NaLiAl2S4 (P3m1)

NaLiAl2S4 was derived from LiAlS2 (P3m1; itself made from ZnS by substitution) by making a 1 + 1 superlattice of Li and Na (0001) planes (on the ordered crystal's own axes).

PBE: plane-wave DFT (VASP), gave the structure
G0W0@PBE: many-body GW (VASP), at the PBE geometry
SevenNet-l3i5: machine-learned potential, relaxed for itself

Computing times, on virtual CPUs of a shared server
Method | k-points | One run
PBE (VASP) | 7×7×2 | not given
r2SCAN (GPAW) | 7×7×2 | 62 s on 2 CPUs
HSE06 (VASP) | 4×4×1 | not given
G0W0@PBE (VASP) | 3×3×1 | not given
SevenNet-l3i5 | n/a | under 1 s on 1 CPU
One run is the wall time to compute the 8-atom cell from scratch, at fixed geometry with those k-points, plus any analysis of its bands, orbitals and charges, which differs between methods.

The G0W0@PBE gap is rough, as its k-mesh is coarse. The formation energy's elemental references include the S8 molecule.

{"space_group": "P3m1 (No. 156)", "abc_angstrom": [3.839, 3.839, 13.787], "angles": [90, 90, 120], "sites": [["Na", "1b", 0.3333, 0.6667, 0.254], ["Li", "1b", 0.3333, 0.6667, 0.7581], ["Al", "1c", 0.6667, 0.3333, 0.5005], ["Al", "1c", 0.6667, 0.3333, 0.967], ["S", "1c", 0.6667, 0.3333, 0.3474], ["S", "1c", 0.6667, 0.3333, 0.8128], ["S", "1b", 0.3333, 0.6667, 0.0388], ["S", "1b", 0.3333, 0.6667, 0.5712]]}

Property | Method and value
Band gap (eV) | PBE gives 0.32, G0W0@PBE gives 1.86
Formation energy (eV/atom) | PBE gives −1.048, SevenNet-l3i5 gives −1.064
Volume per atom (Å³) | PBE gives 22.00, SevenNet-l3i5 gives 22.34
Bulk modulus (GPa) | SevenNet-l3i5 gives 35
Harmonic-mean electron mass (m_e) | PBE gives 0.285

In PBE the gap is direct in this ordered cell; the valence edge is mainly S p; the conduction edge is mainly S s and Al s.

At 0 K, PBE finds no imaginary vibration at the zone centre.